Relaxed structures: NbPdCu4

In NbPdCu4, one Nb atom in 4 was replaced by Mn or Mo. All runs used one cell of 24 atoms, in which the atoms and the lattice relaxed.

Mn substituting for Nb in NbPdCu4 (F-43m), 1 in 4, spin-polarized, relaxed in r2SCAN:
{"group": "P-43m", "cell": {"a": 6.763}, "sites": [["Cu", "4e", 0.3747, 0.3747, 0.6253], ["Cu", "12i", 0.1237, 0.1237, 0.6263], ["Mn", "1a", 0, 0, 0], ["Nb", "3c", 0, 0.5, 0.5], ["Pd", "4e", 0.2564, 0.2564, 0.2564]]}

Mn substituting for Nb in NbPdCu4 (F-43m), 1 in 4, spin-polarized, relaxed in PBEsol:
{"group": "P-43m", "cell": {"a": 6.724}, "sites": [["Cu", "4e", 0.3747, 0.3747, 0.6253], ["Cu", "12i", 0.1235, 0.1235, 0.6269], ["Mn", "1a", 0, 0, 0], ["Nb", "3c", 0, 0.5, 0.5], ["Pd", "4e", 0.256, 0.256, 0.256]]}

Mo substituting for Nb in NbPdCu4 (F-43m), 1 in 4, relaxed in r2SCAN:
{"group": "P-43m", "cell": {"a": 6.749}, "sites": [["Cu", "4e", 0.3749, 0.3749, 0.6251], ["Cu", "12i", 0.1236, 0.1236, 0.627], ["Mo", "1a", 0, 0, 0], ["Nb", "3c", 0, 0.5, 0.5], ["Pd", "4e", 0.2522, 0.2522, 0.2522]]}

Mo substituting for Nb in NbPdCu4 (F-43m), 1 in 4, relaxed in PBEsol:
{"group": "P-43m", "cell": {"a": 6.717}, "sites": [["Cu", "4e", 0.375, 0.375, 0.625], ["Cu", "12i", 0.1237, 0.1237, 0.6268], ["Mo", "1a", 0, 0, 0], ["Nb", "3c", 0, 0.5, 0.5], ["Pd", "4e", 0.2518, 0.2518, 0.2518]]}
